Relaxed structures: Pb5S4Se

One point defect at a time was put into Pb5S4Se: S vacancy (site 2 of 2); S interstitial. The perfect cell has 30 atoms. Its lattice was held, and the atoms relaxed.

Pb5S4Se (C2/m), relaxed in PBEsol (Quantum ESPRESSO):
{"group": "C2/m", "cell": {"a": 7.271, "b": 4.198, "c": 17.303, "beta": 98.05}, "sites": [["Pb", "2a", 0, 0, 0], ["Pb", "4i", 0.1009, 0.5, 0.8029], ["Pb", "4i", 0.2019, 0, 0.6062], ["S", "4i", 0.0987, 0, 0.2956], ["S", "4i", 0.1996, 0.5, 0.0986], ["Se", "2d", 0, 0.5, 0.5]]}

A neutral S vacancy (site 2 of 2) in Pb5S4Se (C2/m), 30-atom cell, relaxed in PBEsol (Quantum ESPRESSO):
29
Lattice="-6.2971 -3.6357 0 0 -7.2713 0 2.099 1.2119 17.1328" pbc="T T T"
Pb -4.202 -7.271 0.03
Pb -2.105 -3.639 0.049
Pb -0.001 -0.004 0.03
S -4.228 -9.678 1.743
S -2.099 -6.093 1.743
S 0.035 -2.403 1.756
Pb -4.161 -4.826 3.445
Pb -0.037 -4.828 3.438
Pb -2.101 -1.253 3.438
S -4.205 -7.257 5.055
S 0.009 -0.013 5.055
Pb -2.095 -6.016 6.699
Pb -4.158 -2.442 6.699
Pb -0.042 -2.448 6.689
Se -2.097 -8.458 8.498
Se -4.222 -4.861 8.481
Se 0.022 -4.859 8.498
Pb -2.098 -3.635 10.33
Pb -4.198 -7.27 10.382
Pb 0.001 -0.001 10.382
S -2.096 -6.057 12.042
S -4.194 -2.423 12.042
S -0.005 -2.427 12.035
Pb -2.103 -8.48 13.764
Pb 0 -4.853 13.764
Pb -4.199 -4.848 13.767
S -4.209 -7.266 15.454
S -2.083 -3.626 15.468
S -0.001 -0.012 15.454

A neutral S interstitial in Pb5S4Se (C2/m), 30-atom cell, relaxed in PBEsol (Quantum ESPRESSO):
31
Lattice="-6.2971 -3.6357 0 0 -7.2713 0 2.099 1.2119 17.1328" pbc="T T T"
Pb -4.205 -7.148 0.083
Pb -0.01 -7.134 0.091
Pb -2.103 -3.508 0.084
S -4.158 -9.658 1.733
S -2.158 -6.01 1.747
S 0.011 -2.381 1.722
Pb -2.103 -8.477 3.372
Pb 0.003 -4.854 3.371
Pb -4.199 -4.843 3.375
S -4.206 -7.331 5.032
S -2.039 -3.7 5.012
S -0.046 -0.051 5.031
Pb -4.188 -2.563 6.605
Pb -2.09 -6.175 6.679
Pb -0.004 -2.534 6.677
Se 0.145 -5.027 8.379
Se -2.23 -1.379 8.398
Se -4.192 -4.984 8.579
Pb -1.889 -3.938 10.137
Pb -0.193 -0.294 10.154
Pb -4.193 -7.361 10.413
S -3.152 -2.43 12.047
S -2.104 -6.065 12.07
S 1.068 -6.046 12.078
S 0.01 -2.415 12.084
Pb -4.207 -4.735 13.757
Pb -1.927 -8.17 13.982
Pb -0.198 -4.53 13.984
S -4.21 -7.13 15.43
S 0.131 -7.137 15.617
S -2.235 -3.479 15.637
